Relaxed structures: CsYIn2Br6

In CsYIn2Br6, one Br atom in 18 (site 1 of 2) was replaced by S, Cl or I. All runs used one cell of 30 atoms, in which the atoms and the lattice relaxed.

S substituting for Br (site 1 of 2) in CsYIn2Br6 (R3), 1 in 18, spin-polarized, relaxed in PBEsol:
30
Lattice="-7.37 0.1896 -0.1431 3.8605 -7.2244 0.2219 0.3802 -0.4614 21.3017" pbc="T T T"
Cs -0.071 -0.19 0.433
In -0.029 -4.741 0.724
Br -4.801 -4.204 2.407
Br -4.4 -0.223 2.39
Br -1.205 -2.604 2.892
Y -3.684 -2.293 4.056
In -3.494 -6.861 4.233
Br -5.822 -1.561 5.718
Br -2.291 -0.635 5.911
Br -3.295 -4.337 5.955
Cs 0.099 -4.758 7.06
In -3.748 -1.95 8.315
Br -0.745 -2.014 9.369
S -0.797 -6.886 9.818
Br -4.239 -4.957 9.957
Y -3.075 -7.228 11.123
In 0.459 -5.318 11.373
Br 0.713 -2.459 12.743
Br 2.057 -6.931 13.049
Br -1.72 -5.927 13.255
Cs -3.293 -2.838 13.566
In 0.265 -0.528 15.392
Br -4.106 -0.399 16.249
Br -0.844 -3.532 16.288
Br -4.582 -4.791 16.393
Y 0.419 -5.351 17.931
In -3.166 -2.784 18.32
Br -1.862 -5.437 19.503
Br 1.258 -3.31 19.672
Br 1.572 -7.066 19.805

S substituting for Br (site 1 of 2) in CsYIn2Br6 (R3), 1 in 18, spin-polarized, relaxed in r2SCAN:
30
Lattice="-7.347 0.4179 -0.2113 4.0598 -7.6972 0.3389 0.5837 -0.7393 21.2779" pbc="T T T"
Cs -0.241 -0.191 0.371
In -0.062 -5.032 0.852
Br -4.271 -0.342 2.213
Br -4.793 -4.312 2.33
Br -1.13 -2.677 2.913
Y -3.671 -2.361 3.998
In -3.23 -7.2 4.303
Br -5.851 -1.556 5.613
Br -3.274 -4.418 5.909
Br -2.316 -0.608 5.872
Cs 0.169 -5.088 7.076
In -3.633 -2.007 8.378
Br -0.627 -2.077 9.407
S -0.342 -7.298 9.9
Br -3.709 -5.253 10.029
Y -2.64 -7.585 11.242
In 0.937 -5.842 11.478
Br 1.004 -2.519 12.832
Br 2.397 -7.482 13.157
Br -1.292 -6.187 13.342
Cs -2.934 -3.074 13.419
In -6.749 -0.268 15.423
Br -3.764 -0.509 16.109
Br -4.258 -4.898 16.34
Br -0.491 -3.863 16.342
Y 0.721 -5.843 17.923
In -2.774 -3.229 18.414
Br -1.768 -6.153 19.122
Br 1.356 -3.817 19.809
Br 1.803 -7.524 19.888

Cl substituting for Br (site 1 of 2) in CsYIn2Br6 (R3), 1 in 18, relaxed in PBEsol:
30
Lattice="-8.0041 0.0584 -0.0228 4.0527 -7.0161 0.0262 0.0596 -0.0451 20.9964" pbc="T T T"
In 0.025 -4.658 0.991
Br -5.247 -0.363 2.34
Br -5.042 -4.396 2.363
Br -1.67 -2.22 2.391
Y -4.013 -2.312 3.858
In 4.054 -7.019 4.164
Br -6.179 -2.011 5.631
Br -2.686 -0.574 5.625
Br -3.21 -4.292 5.69
Cs -0.023 -4.725 7.065
In -4.019 -2.245 7.997
Br 2.888 -5.075 9.31
Br -1.025 -2.078 9.323
Cl -1.666 -6.849 9.406
Y -3.849 -6.971 10.779
In 0.111 -4.686 11.081
Br 1.98 -6.698 12.593
Br -2.534 -5.274 12.616
Br 0.888 -2.047 12.572
Cs -3.913 -2.332 13.944
In -7.945 0.026 14.915
Br -1.144 -2.756 16.321
Br -0.963 -6.781 16.35
Br 2.421 -4.614 16.355
Y 0.09 -4.705 17.84
In -3.911 -2.344 18.08
Br 0.896 -6.712 19.643
Br -2.068 -4.379 19.615
Br 1.425 -2.991 19.63
Cs 0.048 -0.068 20.986

I substituting for Br (site 1 of 2) in CsYIn2Br6 (R3), 1 in 18, relaxed in PBEsol:
30
Lattice="-8.135 -0.1098 0.0352 3.9726 -6.8911 -0.0481 -0.0927 0.0915 21.1524" pbc="T T T"
In -0.046 -4.632 0.946
Br -5.168 -4.396 2.328
Br -1.754 -2.191 2.283
Br -5.354 -0.384 2.372
Y -4.045 -2.352 3.815
In -8.126 -0.11 4.122
Br -3.185 -4.419 5.517
Br -6.18 -2.086 5.63
Br -2.704 -0.679 5.647
Cs 0.021 -4.536 6.931
In -4.035 -2.486 7.961
I -1.823 -6.875 9.317
Br 2.569 -4.866 9.498
Br -1.17 -2.014 9.465
Y -0.168 0.041 11.016
In -0.19 -4.563 11.237
Br -2.939 -5.241 12.724
Br 1.691 -6.579 12.773
Br 0.688 -1.959 12.785
Cs -4.213 -2.3 14.13
In -0.096 0.064 15.137
Br 2.163 -4.396 16.449
Br -1.244 -6.584 16.456
Br -1.443 -2.569 16.506
Y -0.147 -4.538 17.956
In -4.213 -2.277 18.268
Br 0.669 -6.572 19.718
Br 1.205 -2.835 19.744
Br -2.287 -4.263 19.772
Cs -4.232 -6.868 21.091
